Relaxed structures: RbTlAu2I4

In RbTlAu2I4, a fraction x of the Au atoms was replaced by Cu. Every composition used one cell of 8 atoms with 2 of these sites, and the atoms and the lattice relaxed.

RbTlAu2I4 (I222), relaxed in r2SCAN+D3(BJ) (our DFT code):
{"group": "I222", "cell": {"a": 8.4, "b": 8.522, "c": 8.636}, "sites": [["Au", "4h", 0, 0.1756, 0.5], ["I", "8k", 0.2187, 0.2181, 0.2929], ["Rb", "2a", 0, 0, 0], ["Tl", "2d", 0, 0.5, 0]]}

RbTlAu2I4 (I222), relaxed in r2SCAN0 (our DFT code):
{"group": "I222", "cell": {"a": 8.485, "b": 8.783, "c": 8.805}, "sites": [["Au", "4j", 0, 0.5, 0.179], ["I", "8k", 0.2166, 0.2976, 0.7888], ["Rb", "2a", 0, 0, 0], ["Tl", "2c", 0, 0, 0.5]]}

RbTlAu2I4 (I222), relaxed in rev-vdW-DF2 (CP2K):
{"group": "I222", "cell": {"a": 8.442, "b": 8.643, "c": 8.67}, "sites": [["Au", "4j", 0, 0.5, 0.1698], ["I", "8k", 0.2234, 0.2889, 0.7829], ["Rb", "2a", 0, 0, 0], ["Tl", "2c", 0, 0, 0.5]]}

RbTlCuAuI4 (C2), relaxed in PBEsol (our DFT code):
{"group": "C2", "cell": {"a": 11.742, "b": 8.53, "c": 8.188, "beta": 133.69}, "sites": [["Au", "2b", 0, 0.3311, 0.5], ["Cu", "2b", 0, 0.6419, 0.5], ["I", "4c", 0.1913, 0.7174, 0.897], ["I", "4c", 0.2116, 0.29, 0.489], ["Rb", "2a", 0, 0.0065, 0], ["Tl", "2a", 0, 0.5055, 0]]}

RbTlCuAuI4 (C2), relaxed in r2SCAN (our DFT code):
{"group": "C2", "cell": {"a": 12.081, "b": 8.709, "c": 8.393, "beta": 133.71}, "sites": [["Au", "2b", 0, 0.3308, 0.5], ["Cu", "2b", 0, 0.6385, 0.5], ["I", "4c", 0.1871, 0.7146, 0.8895], ["I", "4c", 0.2065, 0.2933, 0.4883], ["Rb", "2a", 0, 0.0074, 0], ["Tl", "2a", 0, 0.5076, 0]]}

RbTlCuAuI4 (C2), relaxed in r2SCAN+D3(BJ) (our DFT code):
{"group": "C2", "cell": {"a": 11.947, "b": 8.408, "c": 8.348, "beta": 134.0}, "sites": [["Au", "2b", 0, 0.3236, 0.5], ["Cu", "2b", 0, 0.6416, 0.5], ["I", "4c", 0.19, 0.7239, 0.8917], ["I", "4c", 0.2102, 0.2857, 0.4917], ["Rb", "2a", 0, 0.0079, 0], ["Tl", "2a", 0, 0.5076, 0]]}

RbTlCuAuI4 (C2), relaxed in r2SCAN0 (our DFT code):
{"group": "C2", "cell": {"a": 12.081, "b": 8.695, "c": 8.436, "beta": 133.69}, "sites": [["Au", "2b", 0, 0.322, 0.5], ["Cu", "2b", 0, 0.6414, 0.5], ["I", "4c", 0.1873, 0.7149, 0.8892], ["I", "4c", 0.2061, 0.2954, 0.4892], ["Rb", "2a", 0, 0.0081, 0], ["Tl", "2a", 0, 0.5079, 0]]}

RbTlCuAuI4 (C2), relaxed in rev-vdW-DF2 (CP2K):
{"group": "C2", "cell": {"a": 12.03, "b": 8.575, "c": 8.399, "beta": 134.18}, "sites": [["Au", "2b", 0, 0.3294, 0.5], ["Cu", "2b", 0, 0.6433, 0.5], ["I", "4c", 0.1944, 0.7213, 0.901], ["I", "4c", 0.213, 0.2856, 0.4903], ["Rb", "2a", 0, 0.0066, 0], ["Tl", "2a", 0, 0.5069, 0]]}

RbTlCu2I4 (I222), unstable to distortion according to a learned potential, relaxed in PBEsol (our DFT code):
{"group": "I222", "cell": {"a": 8.184, "b": 8.411, "c": 8.477}, "sites": [["Cu", "4h", 0, 0.1497, 0.5], ["I", "8k", 0.2062, 0.2123, 0.3054], ["Rb", "2a", 0, 0, 0], ["Tl", "2d", 0, 0.5, 0]]}

RbTlCu2I4 (I222), unstable to distortion according to a learned potential, relaxed in r2SCAN (our DFT code):
{"group": "I222", "cell": {"a": 8.383, "b": 8.592, "c": 8.692}, "sites": [["Cu", "4h", 0, 0.148, 0.5], ["I", "8k", 0.2029, 0.2098, 0.3092], ["Rb", "2a", 0, 0, 0], ["Tl", "2d", 0, 0.5, 0]]}

RbTlCu2I4 (I222), unstable to distortion according to a learned potential, relaxed in r2SCAN0 (our DFT code):
{"group": "I222", "cell": {"a": 8.426, "b": 8.603, "c": 8.677}, "sites": [["Cu", "4h", 0, 0.1629, 0.5], ["I", "8k", 0.2041, 0.2102, 0.3076], ["Rb", "2a", 0, 0, 0], ["Tl", "2d", 0, 0.5, 0]]}
